Relaxed structures: AgCu2PTe4

The P and Cu atoms of AgCu2PTe4 were arranged in different patterns on the sites that they share. All patterns used one cell of 16 atoms with 6 of these sites, and the atoms and the lattice relaxed.

AgCu2PTe4 (Fmm2), relaxed in r2SCAN (VASP):
{"group": "Fmm2", "cell": {"a": 8.681, "b": 8.684, "c": 11.469}, "sites": [["Ag", "4a", 0, 0, 0.0001], ["Cu", "8b", 0.25, 0.25, 0.2498], ["P", "4a", 0, 0, 0.5], ["Te", "8c", 0, 0.2329, 0.3661], ["Te", "8d", 0.2328, 0, 0.634]]}

AgCu2PTe4 (Fmm2), relaxed in PBEsol (VASP):
{"group": "Fmm2", "cell": {"a": 8.576, "b": 8.583, "c": 11.437}, "sites": [["Ag", "4a", 0, 0, 0], ["Cu", "8b", 0.25, 0.25, 0.2499], ["P", "4a", 0, 0, 0.5], ["Te", "8c", 0, 0.2363, 0.3655], ["Te", "8d", 0.2363, 0, 0.6346]]}

AgCu2PTe4 (Ama2), relaxed in PBEsol (VASP) (doubtful: it relaxed to a cell whose proportions differ from the given one's by over 8%):
{"group": "Ama2", "cell": {"a": 9.277, "b": 8.276, "c": 10.881}, "sites": [["Ag", "4b", 0.25, 0.2586, 0.7417], ["Cu", "4a", 0, 0, 0.4935], ["Cu", "4b", 0.25, 0.2346, 0.2438], ["P", "4a", 0, 0, 0.9861], ["Te", "4b", 0.25, 0.0099, 0.3968], ["Te", "4b", 0.25, 0.4839, 0.3828], ["Te", "8c", 0.0131, 0.2462, 0.1277]]}

AgCu2PTe4 (P1), relaxed in PBEsol (VASP):
16
Lattice="-2.8121 2.7703 -5.9511 2.7542 -3.2579 -6.1768 -5.7127 -6.1786 -0.2917" pbc="T T T"
Te -1.605 -2.016 -10.754
Te -4.346 -4.834 -10.719
P -2.927 -6.254 -9.177
Cu -2.764 -0.5 -9.137
Te 1.347 -2.049 -7.787
Te -4.478 -1.764 -7.837
Te -1.417 -4.754 -7.738
Te -1.367 0.958 -7.616
P -5.542 -6.59 -6.44
Ag -8.182 -3.482 -6.122
Ag -3.052 -3.274 -6.125
Cu -5.585 -0.311 -6.119
Te -4.69 -4.802 -4.585
Te -1.37 -1.756 -4.624
Cu -3.004 -6.186 -3.233
Cu -2.805 -0.175 -3.244

AgCu2PTe4 (Aem2), relaxed in PBEsol (VASP) (doubtful: it relaxed to a cell whose proportions differ from the given one's by over 8%):
{"group": "Aem2", "cell": {"a": 8.294, "b": 9.043, "c": 11.196}, "sites": [["Ag", "4c", 0.2525, 0.25, 0.7576], ["Cu", "4a", 0, 0, 0.0128], ["Cu", "4c", 0.2563, 0.25, 0.2532], ["P", "4b", 0.5, 0, 0.0013], ["Te", "4c", 0.0135, 0.25, 0.1195], ["Te", "4c", 0.4902, 0.25, 0.1092], ["Te", "8d", 0.2466, 0.0136, 0.3732]]}
